Relaxed structures: Cd2ZnSSe2

In Cd2ZnSSe2, one Zn atom in 4 was replaced by Al or Hg. All runs used one cell of 24 atoms, in which the atoms and the lattice relaxed.

Cd2ZnSSe2 (P3m1), relaxed in r2SCAN:
{"group": "P3m1", "cell": {"a": 4.157, "c": 10.252}, "sites": [["Cd", "1b", "1/3", "2/3", 0.318], ["Cd", "1c", "2/3", "1/3", 0.6775], ["S", "1a", 0, 0, 0.2352], ["Se", "1b", "1/3", "2/3", 0.5757], ["Se", "1c", "2/3", "1/3", 0.9352], ["Zn", "1a", 0, 0, 0.0083]]}

Cd2ZnSSe2 (P3m1), relaxed in PBEsol:
{"group": "P3m1", "cell": {"a": 4.125, "c": 10.166}, "sites": [["Cd", "1b", "1/3", "2/3", 0.6774], ["Cd", "1c", "2/3", "1/3", 0.3179], ["S", "1a", 0, 0, 0.2358], ["Se", "1b", "1/3", "2/3", 0.9351], ["Se", "1c", "2/3", "1/3", 0.5757], ["Zn", "1a", 0, 0, 0.0081]]}

Al substituting for Zn in Cd2ZnSSe2 (P3m1), 1 in 4, relaxed in r2SCAN:
{"group": "P3m1", "cell": {"a": 8.364, "c": 10.317}, "sites": [["Al", "1a", 0, 0, 0.9923], ["Cd", "1b", "1/3", "2/3", 0.3263], ["Cd", "1c", "2/3", "1/3", 0.6767], ["Cd", "3d", 0.1687, 0.3373, 0.6825], ["Cd", "3d", 0.3304, 0.1652, 0.3248], ["S", "1a", 0, 0, 0.7721], ["S", "3d", 0.501, 0.002, 0.7641], ["Se", "1b", "1/3", "2/3", 0.0672], ["Se", "1c", "2/3", "1/3", 0.4186], ["Se", "3d", 0.1664, 0.3329, 0.4258], ["Se", "3d", 0.3273, 0.1637, 0.0633], ["Zn", "3d", 0.0071, 0.5036, 0.9884]]}

Al substituting for Zn in Cd2ZnSSe2 (P3m1), 1 in 4, relaxed in PBEsol:
{"group": "P3m1", "cell": {"a": 8.305, "c": 10.211}, "sites": [["Al", "1a", 0, 0, 0.9933], ["Cd", "1b", "1/3", "2/3", 0.3261], ["Cd", "1c", "2/3", "1/3", 0.6772], ["Cd", "3d", 0.1686, 0.3372, 0.683], ["Cd", "3d", 0.3305, 0.1653, 0.325], ["S", "1a", 0, 0, 0.77], ["S", "3d", 0.501, 0.002, 0.763], ["Se", "1b", "1/3", "2/3", 0.0671], ["Se", "1c", "2/3", "1/3", 0.4189], ["Se", "3d", 0.1665, 0.333, 0.4256], ["Se", "3d", 0.3302, 0.1651, 0.0637], ["Zn", "3d", 0.0065, 0.5033, 0.9889]]}

Hg substituting for Zn in Cd2ZnSSe2 (P3m1), 1 in 4, relaxed in r2SCAN:
{"group": "P3m1", "cell": {"a": 8.383, "c": 10.295}, "sites": [["Cd", "1b", "1/3", "2/3", 0.3182], ["Cd", "1c", "2/3", "1/3", 0.6888], ["Cd", "3d", 0.168, 0.3359, 0.6781], ["Cd", "3d", 0.3371, 0.1686, 0.3279], ["Hg", "1a", 0, 0, 0.9981], ["S", "1a", 0, 0, 0.747], ["S", "3d", 0.0019, 0.5009, 0.7642], ["Se", "1b", "1/3", "2/3", 0.0616], ["Se", "1c", "2/3", "1/3", 0.432], ["Se", "3d", 0.1679, 0.3357, 0.4204], ["Se", "3d", 0.3531, 0.1766, 0.0706], ["Zn", "3d", 0.0012, 0.5006, 0.9902]]}

Hg substituting for Zn in Cd2ZnSSe2 (P3m1), 1 in 4, relaxed in PBEsol:
{"group": "P3m1", "cell": {"a": 8.316, "c": 10.212}, "sites": [["Cd", "1b", "1/3", "2/3", 0.3183], ["Cd", "1c", "2/3", "1/3", 0.6886], ["Cd", "3d", 0.1681, 0.3361, 0.6782], ["Cd", "3d", 0.337, 0.1685, 0.3279], ["Hg", "1a", 0, 0, 0.9972], ["S", "1a", 0, 0, 0.7467], ["S", "3d", 0.0018, 0.5009, 0.7637], ["Se", "1b", "1/3", "2/3", 0.0619], ["Se", "1c", "2/3", "1/3", 0.4318], ["Se", "3d", 0.1679, 0.3358, 0.4206], ["Se", "3d", 0.3526, 0.1763, 0.0709], ["Zn", "3d", 0.0012, 0.5006, 0.9905]]}
